Relaxed structures: Mo2S3Te

One point defect at a time was put into Mo2S3Te: Mo vacancy (site 1 of 4); Mo vacancy (site 4 of 4); H interstitial. The perfect cell has 24 atoms. Its lattice was held, and the atoms relaxed.

A neutral Mo vacancy (site 1 of 4) in Mo2S3Te (Pmm2), 24-atom cell, relaxed in r2SCAN+rVV10:
{"group": "Amm2", "cell": {"a": 13.146, "b": 6.522, "c": 11.239}, "sites": [["Mo", "2a", 0, 0, 0.6737], ["Mo", "2b", 0.5, 0, 0.3299], ["Mo", "2b", 0.5, 0, 0.8306], ["Mo", "4d", 0, 0.2452, 0.9312], ["Mo", "4e", 0.5, 0.2497, 0.5807], ["S", "4c", 0.3832, 0, 0.6639], ["S", "4c", 0.3833, 0, 0.163], ["S", "8f", 0.1168, 0.2453, 0.5923], ["S", "8f", 0.3836, 0.249, 0.414], ["Te", "4c", 0.1309, 0, 0.3073], ["Te", "4c", 0.1452, 0, 0.8434]]}

A neutral Mo vacancy (site 1 of 4) in Mo2S3Te (Pmm2), 24-atom cell, relaxed in rVV10:
{"group": "Amm2", "cell": {"a": 13.144, "b": 6.616, "c": 11.39}, "sites": [["Mo", "2a", 0, 0, 0.6733], ["Mo", "2b", 0.5, 0, 0.3293], ["Mo", "2b", 0.5, 0, 0.83], ["Mo", "4d", 0, 0.2452, 0.9323], ["Mo", "4e", 0.5, 0.2496, 0.5802], ["S", "4c", 0.3815, 0, 0.6632], ["S", "4c", 0.3817, 0, 0.1624], ["S", "8f", 0.1187, 0.2445, 0.5921], ["S", "8f", 0.3821, 0.2489, 0.4135], ["Te", "4c", 0.1343, 0, 0.3105], ["Te", "4c", 0.1477, 0, 0.8435]]}

A neutral Mo vacancy (site 4 of 4) in Mo2S3Te (Pmm2), 24-atom cell, spin-polarized, relaxed in r2SCAN+rVV10:
{"group": "Amm2", "cell": {"a": 13.146, "b": 6.522, "c": 11.239}, "sites": [["Mo", "2a", 0, 0, 0.1706], ["Mo", "2a", 0, 0, 0.6708], ["Mo", "2b", 0.5, 0, 0.3392], ["Mo", "4d", 0, 0.2498, 0.9099], ["Mo", "4e", 0.5, 0.2409, 0.5819], ["S", "4c", 0.1177, 0, 0.3324], ["S", "4c", 0.1178, 0, 0.8325], ["S", "4c", 0.3849, 0, 0.6662], ["S", "4c", 0.386, 0, 0.1672], ["S", "8f", 0.3839, 0.2408, 0.4208], ["Te", "8f", 0.1445, 0.2499, 0.5809]]}

A neutral Mo vacancy (site 4 of 4) in Mo2S3Te (Pmm2), 24-atom cell, spin-polarized, relaxed in rVV10:
{"group": "Amm2", "cell": {"a": 13.144, "b": 6.616, "c": 11.39}, "sites": [["Mo", "2a", 0, 0, 0.169], ["Mo", "2a", 0, 0, 0.6696], ["Mo", "2b", 0.5, 0, 0.3415], ["Mo", "4d", 0, 0.2496, 0.909], ["Mo", "4e", 0.5, 0.2411, 0.583], ["S", "4c", 0.119, 0, 0.3312], ["S", "4c", 0.1193, 0, 0.8314], ["S", "4c", 0.3832, 0, 0.6671], ["S", "4c", 0.3847, 0, 0.1692], ["S", "8f", 0.3822, 0.2421, 0.4215], ["Te", "8f", 0.1476, 0.2498, 0.5798]]}

A neutral H interstitial in Mo2S3Te (Pmm2), 24-atom cell, relaxed in r2SCAN+rVV10:
{"group": "Amm2", "cell": {"a": 13.146, "b": 6.522, "c": 11.239}, "sites": [["H", "2b", 0.5, 0, 0.4915], ["Mo", "2a", 0, 0, 0.1554], ["Mo", "2a", 0, 0, 0.6553], ["Mo", "2b", 0.5, 0, 0.322], ["Mo", "2b", 0.5, 0, 0.8252], ["Mo", "4d", 0, 0.25, 0.9178], ["Mo", "4e", 0.5, 0.2446, 0.0772], ["S", "4c", 0.3817, 0, 0.1584], ["S", "4c", 0.3824, 0, 0.6605], ["S", "8f", 0.1181, 0.2499, 0.079], ["S", "8f", 0.3826, 0.2464, 0.9077], ["Te", "4c", 0.1431, 0, 0.8272], ["Te", "4c", 0.1431, 0, 0.3273]]}

A neutral H interstitial in Mo2S3Te (Pmm2), 24-atom cell, relaxed in rVV10:
{"group": "Amm2", "cell": {"a": 13.144, "b": 6.616, "c": 11.39}, "sites": [["H", "2b", 0.5, 0, 0.4918], ["Mo", "2a", 0, 0, 0.155], ["Mo", "2a", 0, 0, 0.6549], ["Mo", "2b", 0.5, 0, 0.3224], ["Mo", "2b", 0.5, 0, 0.8252], ["Mo", "4d", 0, 0.25, 0.4177], ["Mo", "4e", 0.5, 0.2457, 0.0773], ["S", "4c", 0.3804, 0, 0.1583], ["S", "4c", 0.3804, 0, 0.6609], ["S", "8f", 0.1198, 0.2499, 0.0788], ["S", "8f", 0.3809, 0.246, 0.9078], ["Te", "4c", 0.1456, 0, 0.827], ["Te", "4c", 0.1457, 0, 0.3271]]}
